Computed properties of Mg2LuTaO6 (P4/mmm)

This crystal was derived from Mg2ScTaO6 (P4/mmm; itself made from SrZrO3 by substitution) by replacing Sc by Lu.

We optimised the atoms and lattice with plane-wave r2SCAN in our DFT code, keeping the symmetry. We then ran the hybrid HSE03 (VASP) on the result. For comparison we relaxed it with PBEsol (our DFT code) and the machine-learned potential SevenNet-l3i5.

Computing times, on virtual CPUs of a shared Intel Xeon (Granite Rapids) server
Method | k-points | One run
r2SCAN (our DFT code) | 8×8×4 | 91 s on 1 CPU
r2SCAN (VASP) | 8×8×4 | not given
PBEsol (our DFT code) | 8×8×4 | 62 s on 1 CPU
r2SCAN (our DFT code, second run) | 8×8×4 | 47 s on 1 CPU
HSE03 (VASP) | 5×5×2 | not given
SevenNet-l3i5 | n/a | under 1 s on 1 CPU
One run is the wall time to compute the 10-atom cell from scratch, at fixed geometry with those k-points, plus any analysis of its bands, orbitals and charges, which differs between methods.

A machine-learned potential finds that this structure, once disturbed, distorts and gains at least 476 meV per atom.

data_Mg2LuTaO6
_symmetry_space_group_name_H-M 'P4/mmm'
_symmetry_Int_Tables_number 123
_cell_length_a 4.056
_cell_length_b 4.056
_cell_length_c 8.158
_cell_angle_alpha 90
_cell_angle_beta 90
_cell_angle_gamma 90
loop_
_atom_site_label
_atom_site_fract_x
_atom_site_fract_y
_atom_site_fract_z
O1 0 0.5 0
O2 0 0 0.2622
O3 0 0.5 0.5
Mg1 0.5 0.5 0.1917
Lu1 0 0 0
Ta1 0 0 0.5

Ta has 6 O at 1.94 to 2.03 Å.

At 0 K, PBEsol finds it unstable, with imaginary vibration at the zone centre (down to 324i cm⁻¹).

Property | Method and value
Band gap (eV) | r2SCAN gives 0.47, HSE03 gives 1.59, PBEsol gives 0.00
Formation energy (eV/atom) | r2SCAN gives −2.550, PBEsol gives −2.389, SevenNet-l3i5 gives −2.401
Volume per atom (Å³) | r2SCAN gives 13.42, PBEsol gives 13.36, SevenNet-l3i5 gives 13.53
Harmonic-mean electron mass (m_e) | r2SCAN gives 0.275
Highest TO phonon at Γ (cm⁻¹) | PBEsol gives 846, SevenNet-l3i5 gives 820

In r2SCAN the gap is direct; the valence edge is mainly Lu f and O p; the conduction edge is mainly Mg s.